Relaxed structures: Ca3NSb

In Ca3NSb, one Sb atom in 6 was replaced by Si, As or Te. All runs used one cell of 30 atoms, in which the atoms and the lattice relaxed.

Ca3NSb (P63/mmc), relaxed in r2SCAN (VASP):
{"group": "P6_3/mmc", "cell": {"a": 6.853, "c": 5.965}, "sites": [["Ca", "6h", 0.1526, 0.3052, 0.75], ["N", "2a", 0, 0, 0], ["Sb", "2c", "1/3", "2/3", 0.25]]}

Ca3NSb (P63/mmc), relaxed in PBEsol (VASP):
{"group": "P6_3/mmc", "cell": {"a": 6.777, "c": 5.898}, "sites": [["Ca", "6h", 0.1533, 0.3066, 0.25], ["N", "2a", 0, 0, 0], ["Sb", "2d", "1/3", "2/3", 0.75]]}

Si substituting for Sb in Ca3NSb (P63/mmc), 1 in 6, spin-polarized, relaxed in r2SCAN (VASP):
{"group": "R32", "cell": {"a": 11.846, "c": 17.657}, "sites": [["Ca", "9d", 0, 0.82, 0], ["Ca", "9e", 0, 0.5142, 0.5], ["Ca", "18f", 0.0015, 0.8234, 0.3342], ["Ca", "18f", 0.0064, 0.5145, 0.167], ["N", "18f", 0.0001, 0.6656, 0.0831], ["Sb", "6c", 0, 0, 0.1662], ["Sb", "9d", 0, 0.3324, 0], ["Si", "3b", 0, 0, 0.5]]}

Si substituting for Sb in Ca3NSb (P63/mmc), 1 in 6, spin-polarized, relaxed in PBEsol (VASP):
{"group": "R32", "cell": {"a": 11.715, "c": 17.463}, "sites": [["Ca", "9d", 0, 0.8207, 0], ["Ca", "9e", 0, 0.5134, 0.5], ["Ca", "18f", 0.0013, 0.8239, 0.3342], ["Ca", "18f", 0.0062, 0.5139, 0.1669], ["N", "18f", 0, 0.6657, 0.9169], ["Sb", "6c", 0, 0, 0.1662], ["Sb", "9d", 0, 0.3325, 0], ["Si", "3b", 0, 0, 0.5]]}

As substituting for Sb in Ca3NSb (P63/mmc), 1 in 6, relaxed in r2SCAN (VASP):
{"group": "R32", "cell": {"a": 11.8, "c": 17.853}, "sites": [["As", "3a", 0, 0, 0], ["Ca", "9d", 0, 0.5157, 0], ["Ca", "9e", 0, 0.8189, 0.5], ["Ca", "18f", 0.0017, 0.8215, 0.8326], ["Ca", "18f", 0.0059, 0.5153, 0.6671], ["N", "18f", 0.0006, 0.6692, 0.9166], ["Sb", "6c", 0, 0, 0.3333], ["Sb", "9e", 0, 0.3331, 0.5]]}

As substituting for Sb in Ca3NSb (P63/mmc), 1 in 6, relaxed in PBEsol (VASP):
{"group": "R32", "cell": {"a": 11.673, "c": 17.656}, "sites": [["As", "3a", 0, 0, 0], ["Ca", "9d", 0, 0.5149, 0], ["Ca", "9e", 0, 0.8196, 0.5], ["Ca", "18f", 0.0015, 0.8221, 0.8327], ["Ca", "18f", 0.0055, 0.5146, 0.6671], ["N", "18f", 0.0006, 0.669, 0.9166], ["Sb", "6c", 0, 0, 0.3334], ["Sb", "9e", 0, 0.3331, 0.5]]}

Te substituting for Sb in Ca3NSb (P63/mmc), 1 in 6, relaxed in r2SCAN (VASP):
{"group": "R32", "cell": {"a": 11.859, "c": 18.044}, "sites": [["Ca", "9d", 0, 0.5133, 0], ["Ca", "9e", 0, 0.8201, 0.5], ["Ca", "18f", 0.0003, 0.8186, 0.1684], ["Ca", "18f", 0.0038, 0.5159, 0.3332], ["N", "18f", 0.0006, 0.6683, 0.0831], ["Sb", "6c", 0, 0, 0.3341], ["Sb", "9e", 0, 0.3348, 0.5], ["Te", "3a", 0, 0, 0]]}

Te substituting for Sb in Ca3NSb (P63/mmc), 1 in 6, relaxed in PBEsol (VASP):
{"group": "R32", "cell": {"a": 11.73, "c": 17.831}, "sites": [["Ca", "9d", 0, 0.8207, 0], ["Ca", "9e", 0, 0.5127, 0.5], ["Ca", "18f", 0.0003, 0.8193, 0.6683], ["Ca", "18f", 0.0035, 0.5151, 0.8332], ["N", "18f", 0.0005, 0.6683, 0.5831], ["Sb", "6c", 0, 0, 0.166], ["Sb", "9d", 0, 0.3346, 0], ["Te", "3b", 0, 0, 0.5]]}
